Tetragonal Pd12AuIn3 from first principles

Pd12AuIn3 was built from Pd12NiSn3 (P4/mmm) by replacing Ni by Au, then replacing Sn by In.

Structure relaxed by r2SCAN in the program VASP. Relaxed separately: PBEsol (VASP) and the machine-learned potential PET-OMat-S.

Computing times, on virtual CPUs of a shared AMD EPYC server
Method | k-points | One run
r2SCAN (VASP) | 7×7×2 | 4.1 min on 8 CPUs
PBEsol (VASP) | 7×7×2 | 3.5 min on 4 CPUs
PET-OMat-S | n/a | under 1 s on 1 CPU
One run is the wall time to compute the 16-atom cell from scratch, at fixed geometry with those k-points, plus any analysis of its bands, orbitals and charges, which differs between methods.

Optical values are for the mean permittivity over polarisations, from direct transitions, broadened by 0.1 eV or more, and lack excitons, local fields and phonons. They have a k-mesh of their own (10×10×4), which can leave them a few per cent off. Free electrons have Gaussian fillings of 0.2 eV here, and an assumed damping of 0.1 eV. In tests on known metals, the reflectance of orange or red light was typically 5 points off, but up to 30 in coloured ones such as copper and gold. In tests on known crystals, the index and extinction at 193 nm were typically 0.1 off, and at times 0.6. The density of states is a broadened average over interpolated bands, and can be 20% or more from the value at the Fermi level itself.

Property | r2SCAN | PBEsol | PET-OMat-S
Formation energy (eV/atom) | −0.376 | −0.350 | −0.352
Volume per atom (Å³) | 15.92 | 15.49 | 16.30
Reflectance at 589 nm (%) | 61.1 | 61.8 | n/a
Refractive index at 589 nm | 2.38 | 2.45 | n/a
Extinction coefficient at 193 nm | 1.45 | 1.46 | n/a
Bulk modulus (GPa) | n/a | n/a | 144
Density of states within 0.4 eV of E_F (states/eV per atom) | 0.73 | 0.78 | n/a

It has no band gap in r2SCAN, and the states at the Fermi level are mainly Pd d.

At 0 K, PET-OMat-S finds no imaginary vibration in a supercell of 64 atoms.

{"space_group": "P4/mmm (No. 123)", "abc_angstrom": [4.011, 4.011, 15.838], "angles": [90, 90, 90], "sites": [["Au", "1a", 0, 0, 0], ["Pd", "1c", 0.5, 0.5, 0], ["Pd", "1d", 0.5, 0.5, 0.5], ["Pd", "2h", 0.5, 0.5, 0.2478], ["Pd", "4i", 0, 0.5, 0.124], ["Pd", "4i", 0, 0.5, 0.3739], ["In", "1b", 0, 0, 0.5], ["In", "2g", 0, 0, 0.2491]]}